Relaxed structures: CoSi

In CoSi, a fraction x of the Si atoms was replaced by Ge. Every composition used one cell of 6 atoms with 3 of these sites, and the atoms and the lattice relaxed.

CoSi (R-3m), spin-polarized, relaxed in r2SCAN (VASP):
{"group": "R-3m", "cell": {"a": 3.906, "c": 4.782}, "sites": [["Co", "3a", 0, 0, 0], ["Si", "3b", 0, 0, 0.5]]}

CoSi (R-3m), spin-polarized, relaxed in PBEsol (VASP):
{"group": "R-3m", "cell": {"a": 3.891, "c": 4.778}, "sites": [["Co", "3a", 0, 0, 0], ["Si", "3b", 0, 0, 0.5]]}

CoSi (R-3m), spin-polarized, relaxed in WC (GPAW):
{"group": "R-3m", "cell": {"a": 3.91, "c": 4.798}, "sites": [["Co", "3a", 0, 0, 0], ["Si", "3b", 0, 0, 0.5]]}

CoSi (R-3m), spin-polarized, relaxed in mBEEF (VASP):
{"group": "R-3m", "cell": {"a": 3.89, "c": 4.758}, "sites": [["Co", "3a", 0, 0, 0], ["Si", "3b", 0, 0, 0.5]]}

Co3Si2Ge (P-3m1), spin-polarized, unstable to distortion according to a learned potential, relaxed in PBEsol (VASP):
{"group": "P-3m1", "cell": {"a": 3.939, "c": 4.888}, "sites": [["Co", "1a", 0, 0, 0], ["Co", "2d", "1/3", "2/3", 0.321], ["Ge", "1b", 0, 0, 0.5], ["Si", "2d", "1/3", "2/3", 0.8393]]}

Co3Si2Ge (P-3m1), spin-polarized, unstable to distortion according to a learned potential, relaxed in WC (GPAW):
{"group": "P-3m1", "cell": {"a": 3.954, "c": 4.92}, "sites": [["Co", "1a", 0, 0, 0], ["Co", "2d", "1/3", "2/3", 0.3211], ["Ge", "1b", 0, 0, 0.5], ["Si", "2d", "1/3", "2/3", 0.8395]]}

Co3Si2Ge (P-3m1), spin-polarized, unstable to distortion according to a learned potential, relaxed in mBEEF (VASP):
{"group": "P-3m1", "cell": {"a": 3.945, "c": 4.859}, "sites": [["Co", "1a", 0, 0, 0], ["Co", "2d", "1/3", "2/3", 0.3263], ["Ge", "1b", 0, 0, 0.5], ["Si", "2d", "1/3", "2/3", 0.8402]]}

CoGe (R-3m), spin-polarized, relaxed in r2SCAN (VASP):
{"group": "R-3m", "cell": {"a": 4.1, "c": 5.006}, "sites": [["Co", "3a", 0, 0, 0], ["Ge", "3b", 0, 0, 0.5]]}

CoGe (R-3m), spin-polarized, relaxed in PBEsol (VASP):
{"group": "R-3m", "cell": {"a": 4.077, "c": 4.984}, "sites": [["Co", "3a", 0, 0, 0], ["Ge", "3b", 0, 0, 0.5]]}
